Relaxed structures: CsC

One point defect at a time was put into CsC: Cs vacancy (site 1 of 2); Cs vacancy (site 2 of 2); C interstitial. The perfect cell has 36 atoms. Its lattice was held, and the atoms relaxed.

CsC (P31m), relaxed in PBEsol (VASP):
{"group": "P31m", "cell": {"a": 8.458, "c": 5.888}, "sites": [["C", "1a", 0, 0, 0.3924], ["C", "1a", 0, 0, 0.6078], ["C", "2b", "1/3", "2/3", 0.1077], ["C", "2b", "1/3", "2/3", 0.892], ["Cs", "3c", 0, 0.4008, 0.5], ["Cs", "3c", 0, 0.7336, 0.0001]]}

CsC (started in P31m), relaxed in LDA (our DFT code):
{"group": "P-62m", "cell": {"a": 8.274, "c": 5.745}, "sites": [["C", "2e", 0, 0, 0.3906], ["C", "4h", "1/3", "2/3", 0.1096], ["Cs", "3f", 0, 0.7346, 0], ["Cs", "3g", 0, 0.4012, 0.5]]}

CsC (started in P31m), relaxed in r2SCAN (our DFT code):
{"group": "P-62m", "cell": {"a": 8.61, "c": 5.967}, "sites": [["C", "2e", 0, 0, 0.1055], ["C", "4h", "1/3", "2/3", 0.3944], ["Cs", "3f", 0, 0.4012, 0], ["Cs", "3g", 0, 0.7333, 0.5]]}

A neutral Cs vacancy (site 1 of 2) in CsC (P31m), 36-atom cell, spin-polarized, relaxed in PBEsol (VASP):
35
Lattice="4.2291 -7.325 5.8879 4.2291 7.325 5.8879 -8.4582 0 5.8879" pbc="T T T"
C 0.032 0 2.119
Cs 1.657 -2.802 2.996
Cs -3.44 0 2.955
Cs 1.657 2.802 2.996
C -0.317 0 3.339
Cs 3.09 -5.453 5.611
Cs 3.09 5.453 5.611
Cs -6.122 0 5.756
Cs -1.017 -1.828 5.966
Cs -1.017 1.828 5.966
C 0.049 -4.821 6.517
C 4.272 -2.601 6.528
C -4.207 -2.471 6.546
C -4.207 2.471 6.546
C 4.272 2.601 6.528
C 0.049 4.821 6.517
Cs 4.566 0 8.504
C -0.597 0 8.636
Cs -2.378 -4.237 8.84
Cs 1.77 -2.937 8.808
Cs 1.77 2.937 8.808
Cs -2.378 4.237 8.84
Cs -3.748 0 9.075
C 0.293 0 9.541
C -4.183 -2.54 11.149
C 4.217 -2.509 11.137
C -4.183 2.54 11.149
C 4.217 2.509 11.137
C 0.102 -4.833 11.167
C 0.102 4.833 11.167
Cs -1.082 -1.91 11.91
Cs -1.082 1.91 11.91
Cs 2.35 0 11.965
C -0.556 0 14.579
C 0.704 0 14.744

A neutral Cs vacancy (site 2 of 2) in CsC (P31m), 36-atom cell, spin-polarized, relaxed in PBEsol (VASP):
35
Lattice="4.2291 -7.325 5.8879 4.2291 7.325 5.8879 -8.4582 0 5.8879" pbc="T T T"
C 0.201 0 2.444
Cs 1.754 -3.027 2.912
Cs 1.754 3.027 2.912
Cs -3.456 0 2.993
C -0.311 0 3.606
Cs 2.441 0 5.439
Cs 3.094 -5.508 5.923
Cs 3.094 5.508 5.923
Cs -1.133 -1.911 6.131
Cs -5.967 0 6.069
Cs -1.133 1.911 6.131
C -4.247 -2.782 6.363
C -4.247 2.782 6.363
C -0.042 -4.936 6.54
C -0.042 4.936 6.54
C 4.202 -2.524 6.622
C 4.202 2.524 6.622
C 0.641 0 8.141
Cs 4.804 0 8.799
Cs -2.633 -4.429 8.854
Cs 1.8 -3.009 8.855
Cs 1.8 3.009 8.855
Cs -2.633 4.429 8.854
C 0.282 0 9.356
C -0.004 -4.829 11.015
C -0.004 4.829 11.015
C 4.233 -2.456 11.162
C 4.233 2.456 11.162
C -4.346 -2.711 11.26
C -4.346 2.711 11.26
Cs -1.294 -1.829 11.557
Cs -1.294 1.829 11.557
Cs 2.149 0 11.923
C -0.36 0 14.159
C 0.195 0 15.302

A neutral Cs vacancy (site 2 of 2) in CsC (P31m), 36-atom cell, spin-polarized, relaxed in LDA (our DFT code):
35
Lattice="4.1368 -7.1652 5.7454 4.1368 7.1652 5.7454 -8.2736 0 5.7454" pbc="T T T"
C 0.225 0 2.409
Cs 1.722 -2.983 2.827
Cs 1.722 2.983 2.827
Cs -3.449 0 2.934
C -0.408 0 3.496
Cs 2.379 0 5.218
Cs 3.035 -5.404 5.762
Cs 3.035 5.404 5.762
Cs -5.824 0 5.939
Cs -1.084 -1.855 6.008
Cs -1.084 1.855 6.008
C -4.133 -2.716 6.256
C -4.133 2.716 6.256
C -0.046 -4.83 6.39
C 4.1 -2.475 6.443
C 4.1 2.475 6.443
C -0.046 4.83 6.39
C 0.744 0 7.951
Cs 1.773 -2.989 8.636
Cs 4.572 0 8.562
Cs 1.773 2.989 8.636
Cs -2.54 -4.321 8.652
Cs -2.54 4.321 8.652
C 0.275 0 9.119
C 0.004 -4.699 10.768
C 0.004 4.699 10.768
C -4.259 -2.649 10.946
C 4.14 -2.405 10.879
C 4.14 2.405 10.879
C -4.259 2.649 10.946
Cs -1.26 -1.781 11.294
Cs -1.26 1.781 11.294
Cs 2.072 0 11.659
C -0.445 0 13.866
C 0.268 0 14.904

A neutral C interstitial in CsC (P31m), 36-atom cell, relaxed in PBEsol (VASP):
37
Lattice="4.2291 -7.325 5.8879 4.2291 7.325 5.8879 -8.4582 0 5.8879" pbc="T T T"
C -0.314 0 2.334
Cs -3.469 0 2.854
Cs 1.526 -2.941 2.989
Cs 1.526 2.941 2.989
C 0.231 0 3.48
Cs 2.962 -5.407 5.713
C -3.937 -1.264 5.668
C -3.937 1.264 5.668
Cs 2.962 5.407 5.713
Cs -6.561 0 5.929
Cs 2.378 0 5.875
Cs -0.995 -1.82 5.996
C -3.527 0 5.985
Cs -0.995 1.82 5.996
C 4.274 -2.566 6.43
C 4.274 2.566 6.43
C -0.078 -4.835 6.472
C -0.078 4.835 6.472
C 0.434 0 8.494
Cs 4.69 0 8.834
Cs 1.694 -3.022 8.927
Cs 1.694 3.022 8.927
Cs -2.221 -4.407 9.05
Cs -2.221 4.407 9.05
Cs -3.304 0 9.059
C -0.146 0 9.623
C -4.216 -2.526 11.049
C -4.216 2.526 11.049
C 4.148 -2.481 11.091
C 4.148 2.481 11.091
C -0.01 -4.836 11.281
C -0.01 4.836 11.281
Cs 2.211 0 11.881
Cs -1.065 -2.002 12.057
Cs -1.065 2.002 12.057
C 0.695 0 14.724
C -0.57 0 14.82

A neutral C interstitial in CsC (P31m), 36-atom cell, relaxed in r2SCAN (our DFT code):
37
Lattice="4.3051 -7.4567 5.9672 4.3051 7.4567 5.9672 -8.6103 0 5.9672" pbc="T T T"
C -0.31 0 2.377
Cs -3.534 0 2.896
Cs 1.57 -2.985 3.016
Cs 1.57 2.985 3.016
C 0.224 0 3.519
Cs 3.009 -5.501 5.79
C -4.018 -1.262 5.761
C -4.018 1.262 5.761
Cs 3.009 5.501 5.79
Cs 2.422 0 5.942
Cs -6.683 0 6.005
Cs -1.032 -1.856 6.096
C -3.584 0 6.054
Cs -1.032 1.856 6.096
C 4.353 -2.611 6.51
C 4.353 2.611 6.51
C -0.079 -4.918 6.55
C -0.079 4.918 6.55
C 0.507 0 8.64
Cs 4.767 0 8.944
Cs 1.744 -3.101 9.039
Cs 1.744 3.101 9.039
Cs -2.265 -4.485 9.172
Cs -3.394 0 9.15
Cs -2.265 4.485 9.172
C -0.164 0 9.707
C -4.285 -2.577 11.217
C -4.285 2.577 11.217
C 4.22 -2.532 11.257
C 4.22 2.532 11.257
C -0.02 -4.973 11.487
C -0.02 4.973 11.487
Cs 2.256 0 12.007
Cs -1.074 -2.047 12.203
Cs -1.074 2.047 12.203
C 0.677 0 14.886
C -0.577 0 15.022
